Relaxed structures: ZrSnS3Se

In ZrSnS3Se, one Sn atom in 4 (next to 4 S and 2 Se) was replaced by In, Sb or Pb. All runs used one cell of 24 atoms, in which the atoms and the lattice relaxed.

In substituting for Sn (next to 4 S and 2 Se) in ZrSnS3Se (C2/m), 1 in 4, relaxed in r2SCAN (VASP):
{"group": "C2/m", "cell": {"a": 13.236, "b": 7.429, "c": 12.888, "beta": 110.9}, "sites": [["In", "2a", 0, 0, 0], ["S", "4i", 0.1311, 0.5, 0.8786], ["S", "4i", 0.1344, 0, 0.3789], ["S", "8j", 0.1278, 0.2615, 0.6213], ["S", "8j", 0.1327, 0.2406, 0.1242], ["Se", "4i", 0.1218, 0.5, 0.3645], ["Se", "4i", 0.1246, 0, 0.8636], ["Sn", "2d", 0, 0.5, 0.5], ["Sn", "4i", 0.2496, 0.5, 0.7519], ["Zr", "4e", 0.25, 0.25, 0], ["Zr", "4f", 0.25, 0.25, 0.5]]}

In substituting for Sn (next to 4 S and 2 Se) in ZrSnS3Se (C2/m), 1 in 4, relaxed in PBEsol (GPAW):
{"group": "C2/m", "cell": {"a": 13.074, "b": 7.268, "c": 12.734, "beta": 110.68}, "sites": [["In", "2a", 0, 0, 0], ["S", "4i", 0.1281, 0.5, 0.8784], ["S", "4i", 0.1309, 0, 0.3787], ["S", "8j", 0.1273, 0.2557, 0.622], ["S", "8j", 0.1312, 0.2462, 0.1243], ["Se", "4i", 0.1225, 0.5, 0.3609], ["Se", "4i", 0.1251, 0, 0.8601], ["Sn", "2d", 0, 0.5, 0.5], ["Sn", "4i", 0.25, 0.5, 0.7523], ["Zr", "4e", 0.25, 0.25, 0], ["Zr", "4f", 0.25, 0.25, 0.5]]}

Sb substituting for Sn (next to 4 S and 2 Se) in ZrSnS3Se (C2/m), 1 in 4, relaxed in r2SCAN (VASP):
{"group": "C2/m", "cell": {"a": 13.174, "b": 7.519, "c": 12.85, "beta": 110.62}, "sites": [["S", "4i", 0.1335, 0.5, 0.8801], ["S", "4i", 0.1349, 0, 0.3792], ["S", "8j", 0.1278, 0.2625, 0.6227], ["S", "8j", 0.1319, 0.2413, 0.124], ["Sb", "2a", 0, 0, 0], ["Se", "4i", 0.1205, 0, 0.8661], ["Se", "4i", 0.1221, 0.5, 0.3658], ["Sn", "2d", 0, 0.5, 0.5], ["Sn", "4i", 0.2482, 0.5, 0.7503], ["Zr", "4e", 0.25, 0.25, 0], ["Zr", "4f", 0.25, 0.25, 0.5]]}

Sb substituting for Sn (next to 4 S and 2 Se) in ZrSnS3Se (C2/m), 1 in 4, relaxed in PBEsol (GPAW):
{"group": "C2/m", "cell": {"a": 13.02, "b": 7.393, "c": 12.693, "beta": 110.68}, "sites": [["S", "4i", 0.1306, 0.5, 0.88], ["S", "4i", 0.1319, 0, 0.3791], ["S", "8j", 0.1275, 0.2576, 0.6233], ["S", "8j", 0.1314, 0.247, 0.1244], ["Sb", "2a", 0, 0, 0], ["Se", "4i", 0.12, 0, 0.863], ["Se", "4i", 0.1225, 0.5, 0.3623], ["Sn", "2d", 0, 0.5, 0.5], ["Sn", "4i", 0.2487, 0.5, 0.7507], ["Zr", "4e", 0.25, 0.25, 0], ["Zr", "4f", 0.25, 0.25, 0.5]]}

Pb substituting for Sn (next to 4 S and 2 Se) in ZrSnS3Se (C2/m), 1 in 4, relaxed in r2SCAN (VASP):
{"group": "C2/m", "cell": {"a": 13.283, "b": 7.52, "c": 12.838, "beta": 109.84}, "sites": [["Pb", "2a", 0, 0, 0], ["S", "4i", 0.1321, 0.5, 0.8838], ["S", "4i", 0.1377, 0, 0.3805], ["S", "8j", 0.1257, 0.2638, 0.6213], ["S", "8j", 0.1407, 0.245, 0.1312], ["Se", "4i", 0.1242, 0, 0.8641], ["Se", "4i", 0.1244, 0.5, 0.3666], ["Sn", "2d", 0, 0.5, 0.5], ["Sn", "4i", 0.2441, 0.5, 0.75], ["Zr", "4e", 0.25, 0.25, 0], ["Zr", "4f", 0.25, 0.25, 0.5]]}

Pb substituting for Sn (next to 4 S and 2 Se) in ZrSnS3Se (C2/m), 1 in 4, relaxed in PBEsol (GPAW):
{"group": "C2/m", "cell": {"a": 13.109, "b": 7.362, "c": 12.717, "beta": 109.69}, "sites": [["Pb", "2a", 0, 0, 0], ["S", "4i", 0.1291, 0.5, 0.8837], ["S", "4i", 0.1345, 0, 0.3802], ["S", "8j", 0.1254, 0.2582, 0.6219], ["S", "8j", 0.1398, 0.2505, 0.1314], ["Se", "4i", 0.1249, 0, 0.8609], ["Se", "4i", 0.125, 0.5, 0.3632], ["Sn", "2d", 0, 0.5, 0.5], ["Sn", "4i", 0.2442, 0.5, 0.7501], ["Zr", "4e", 0.25, 0.25, 0], ["Zr", "4f", 0.25, 0.25, 0.5]]}
